Crystal record: In2GeI4 (C2/m)

This crystal was modelled from In2SnI4 (C2/m) by replacing Sn by Ge.

PBEsol: plane-wave DFT (our DFT code), gave the structure
HSE06: hybrid DFT (our DFT code), at the PBEsol geometry
MACE-MPA-0: machine-learned potential, relaxed for itself

Computing times, on virtual CPUs of a shared Intel Xeon server
Method | k-points | One run
PBEsol (our DFT code) | 5×5×3 | 87 s on 1 CPU
HSE06 (our DFT code) | 3×3×2 | 2.3 min on 1 CPU
MACE-MPA-0 | n/a | under 1 s on 1 CPU
One run is the wall time to compute the 7-atom cell from scratch, at fixed geometry with those k-points, plus any analysis of its bands, orbitals and charges, which differs between methods.

An atom moved by 1.5 Å as the cell relaxed, so its bonds may not be those that it was built with. The cell's proportions changed by 31% as it relaxed. Spin-orbit coupling is left out of the properties listed below, though the crystal holds I. The formation energy's elemental references include the I2 molecule.

Property | Method and value
Band gap (eV) | PBEsol gives 0.80, HSE06 gives 1.28
Formation energy (eV/atom) | PBEsol gives −0.542, MACE-MPA-0 gives −0.548
Volume per atom (Å³) | PBEsol gives 35.53, MACE-MPA-0 gives 40.82
Bulk modulus (GPa) | PBEsol gives 15, MACE-MPA-0 gives 10
Harmonic-mean electron mass (m_e) | PBEsol gives 0.181
Harmonic-mean hole mass (m_e) | PBEsol gives 0.34

In PBEsol the gap is nearly direct; the valence edge is mainly I p and In s; the conduction edge is mainly Ge p and In p. r2SCAN in our DFT code has no result, as its relaxation didn't settle in 14 steps. r2SCAN in the program VASP has no result, as its relaxation didn't settle in 14 steps.

At 0 K, PBEsol finds no imaginary vibration at the zone centre.

The crystal is monoclinic, C2/m (No. 12), with a = 14.256 Å, b = 4.400 Å, c = 9.548 Å, β = 123.8°. Its sites are In 4i (0.3876, 0, 0.307); Ge 2a (0, 0, 0); I 4i (0.0776, 0, 0.358), 4i (0.6653, 0, 0.080). Ge has 6 I at 2.95 to 3.00 Å.